Relaxed structures: MgHfTiO5

Biaxial strain was applied to MgHfTiO5 in the (100) plane. Positive strain is tensile. Indices refer to the conventional cell of the ordered crystal (Amm2). The atoms and the rest of the lattice relaxed, so that the only stress is the imposed one.

MgHfTiO5 (Amm2), -1% biaxial strain in the (100) plane, relaxed in PBEsol:
{"group": "Amm2", "cell": {"a": 10.258, "b": 3.818, "c": 9.895}, "sites": [["Hf", "4c", 0.3126, 0, 0.8635], ["Mg", "2a", 0, 0, 0.8041], ["Mg", "2b", 0.5, 0, 0.1879], ["O", "2a", 0, 0, 0.2212], ["O", "2b", 0.5, 0, 0.7776], ["O", "4c", 0.1301, 0, 0.9596], ["O", "4c", 0.178, 0, 0.6862], ["O", "4c", 0.3074, 0, 0.3051], ["O", "4c", 0.3557, 0, 0.0561], ["Ti", "4c", 0.1774, 0, 0.1342]]}

MgHfTiO5 (Amm2), -2% biaxial strain in the (100) plane, relaxed in PBEsol:
{"group": "Amm2", "cell": {"a": 10.339, "b": 3.779, "c": 9.795}, "sites": [["Hf", "4c", 0.3131, 0, 0.8637], ["Mg", "2a", 0, 0, 0.805], ["Mg", "2b", 0.5, 0, 0.1872], ["O", "2a", 0, 0, 0.2212], ["O", "2b", 0.5, 0, 0.7784], ["O", "4c", 0.1307, 0, 0.9587], ["O", "4c", 0.1771, 0, 0.6859], ["O", "4c", 0.3068, 0, 0.3041], ["O", "4c", 0.3554, 0, 0.057], ["Ti", "4c", 0.1766, 0, 0.1347]]}

MgHfTiO5 (Amm2), -3% biaxial strain in the (100) plane, relaxed in PBEsol:
{"group": "Amm2", "cell": {"a": 10.428, "b": 3.74, "c": 9.696}, "sites": [["Hf", "4c", 0.3136, 0, 0.864], ["Mg", "2a", 0, 0, 0.806], ["Mg", "2b", 0.5, 0, 0.1864], ["O", "2a", 0, 0, 0.221], ["O", "2b", 0.5, 0, 0.7794], ["O", "4c", 0.1315, 0, 0.9576], ["O", "4c", 0.1762, 0, 0.6858], ["O", "4c", 0.306, 0, 0.3032], ["O", "4c", 0.3551, 0, 0.0579], ["Ti", "4c", 0.1756, 0, 0.1352]]}

MgHfTiO5 (Amm2), -3% biaxial strain in the (100) plane, other dimensions held, relaxed in PBEsol:
{"group": "Amm2", "cell": {"a": 10.182, "b": 3.74, "c": 9.696}, "sites": [["Hf", "4c", 0.3131, 0, 0.8642], ["Mg", "2a", 0, 0, 0.8042], ["Mg", "2b", 0.5, 0, 0.1892], ["O", "2a", 0, 0, 0.2237], ["O", "2b", 0.5, 0, 0.7763], ["O", "4c", 0.1292, 0, 0.9581], ["O", "4c", 0.1766, 0, 0.6846], ["O", "4c", 0.3072, 0, 0.3039], ["O", "4c", 0.3568, 0, 0.0576], ["Ti", "4c", 0.1764, 0, 0.1349]]}
